Computed properties of BaSrCa2Cu (P4/mmm)

The starting structure is a calculated one from the Alexandria database (agm001611478).

Structure relaxed by r2SCAN in our DFT code. Relaxed separately: the hybrid HSE06 (our DFT code).

Computing times, on virtual CPUs of a shared AMD EPYC server
Method | k-points | One run
r2SCAN (our DFT code) | 7×7×6 | 51 s on 1 CPU
r2SCAN+SOC (our DFT code) | 7×7×6 | 88 s on 1 CPU
OFR2 (VASP) | 7×7×6 | not given
HSEsol (our DFT code) | 6×6×5 | 80 s on 4 CPUs
HSE06 (our DFT code) | 6×6×5 | 55 s on 4 CPUs
One run is the wall time to compute the 5-atom cell from scratch, at fixed geometry with those k-points, plus any analysis of its bands, orbitals and charges, which differs between methods.

The plasma energy is the unscreened one, from the bands' slopes on the Fermi surface, which was sampled on a fine grid of its own, and not on the k-mesh. It is not the plasmon's energy, which is shifted by transitions between bands. Among metals that have been measured, Drude fits to optical data mostly come within 10% of such values for simple and noble metals. They are up to about 40% lower for transition metals and their compounds, and lower still for strongly correlated ones. The mean over directions is a root mean square. The product ρλ of resistivity and mean free path follows from the Fermi surface alone, which was sampled on a fine grid of its own, and not on the k-mesh. It assumes one mean free path λ for all electrons, and gives neither ρ nor λ by itself. The smaller it is, the less resistivity a thin film's or wire's surfaces add. As a guide to real films it is rough: among metals that have been measured, fits to resistivity against thickness match it for some, and are larger for most, at times tenfold. The mean over directions is a harmonic one. HSE06 tends to make a metal's bands too wide and its moments too large, so a GGA is often nearer to measurement.

The crystal is tetragonal (P4/mmm). Its primitive cell in POSCAR format:
BaSrCa2Cu
1.0
5.9037 0 0
0 5.9037 0
0 0 6.068
Ca Cu Sr Ba
2 1 1 1
Direct
0 0.5 0.5
0.5 0 0.5
0.5 0.5 0.5
0.5 0.5 0
0 0 0

Formation energy (eV/atom): r2SCAN gives 0.010, HSE06 gives 0.002
Volume per atom (Å³): r2SCAN gives 42.30, HSE06 gives 43.72
Drude plasma energy (mean over directions), in eV: r2SCAN gives 2.66
Resistivity times mean free path, ρλ (mean over directions), in 10⁻¹⁶ Ω m²: r2SCAN gives 28.6

It has no band gap in r2SCAN. It has none in HSEsol or HSE06 either.

At 0 K, PBEsol in our DFT code finds no imaginary vibration in a supercell of 40 atoms.